Relaxed structures: SiC

One point defect at a time was put into strained SiC: C vacancy; C-on-Si antisite; Li interstitial. The perfect cell has 32 atoms. Its lattice was held, and the atoms relaxed.

SiC (I-4m2), under +1% of biaxial strain in the (001) plane, relaxed in PBEsol (GPAW):
{"group": "I-4m2", "cell": {"a": 3.113, "c": 4.337}, "sites": [["C", "2a", 0, 0, 0], ["Si", "2d", 0, 0.5, 0.75]]}

A neutral C vacancy in SiC (I-4m2), under +1% of biaxial strain in the (001) plane, 32-atom cell, spin-polarized, relaxed in PBEsol (VASP):
{"group": "I-42m", "cell": {"a": 8.805, "c": 8.656}, "sites": [["C", "2b", 0, 0, 0.5], ["C", "4c", 0, 0.5, 0], ["C", "8i", 0.2458, 0.2458, 0.4987], ["C", "16j", 0.0005, 0.2485, 0.7532], ["Si", "8i", 0.1233, 0.1233, 0.6268], ["Si", "8i", 0.1276, 0.1276, 0.1162], ["Si", "16j", 0.1245, 0.3734, 0.3744]]}

A neutral C-on-Si antisite in SiC (I-4m2), under +1% of biaxial strain in the (001) plane, 32-atom cell, relaxed in PBEsol (GPAW):
{"group": "I-42m", "cell": {"a": 8.805, "c": 8.674}, "sites": [["C", "2a", 0, 0, 0], ["C", "8i", 0.1104, 0.1104, 0.8894], ["C", "8i", 0.1272, 0.1272, 0.3757], ["C", "16j", 0.1245, 0.3728, 0.6273], ["Si", "2b", 0, 0, 0.5], ["Si", "4c", 0, 0.5, 0], ["Si", "8i", 0.2462, 0.2462, 0.0019], ["Si", "16j", 0.0019, 0.2462, 0.2463]]}

A neutral Li interstitial in SiC (I-4m2), under +1% of biaxial strain in the (001) plane, 32-atom cell, relaxed in PBEsol (GPAW):
{"group": "I-42m", "cell": {"a": 8.805, "c": 8.674}, "sites": [["C", "8i", 0.1255, 0.1255, 0.6258], ["C", "8i", 0.1262, 0.1262, 0.1231], ["C", "16j", 0.1234, 0.374, 0.8739], ["Li", "2b", 0, 0, 0.5], ["Si", "4d", 0, 0.5, 0.25], ["Si", "4e", 0, 0, 0.2397], ["Si", "8f", 0, 0.2502, 0], ["Si", "8g", 0, 0.259, 0.5], ["Si", "8i", 0.2497, 0.2497, 0.2503]]}
